Relaxed structures: AgCu2PS4

In AgCu2PS4, every Cu atom was replaced by Li or Au. Each began in the structure of AgCu2PS4, and the atoms and the lattice relaxed within its symmetry.

AgLi2PS4 (I-42m), relaxed in PBEsol:
{"group": "I-42m", "cell": {"a": 5.476, "c": 10.327}, "sites": [["Ag", "2a", 0, 0, 0], ["Li", "4d", 0, 0.5, 0.25], ["P", "2b", 0, 0, 0.5], ["S", "8i", 0.2137, 0.2137, 0.6187]]}

AgAu2PS4 (I-42m), unstable to distortion according to a learned potential, relaxed in PBEsol:
{"group": "I-42m", "cell": {"a": 5.594, "c": 10.511}, "sites": [["Ag", "2a", 0, 0, 0], ["Au", "4d", 0, 0.5, 0.25], ["P", "2b", 0, 0, 0.5], ["S", "8i", 0.217, 0.217, 0.6134]]}
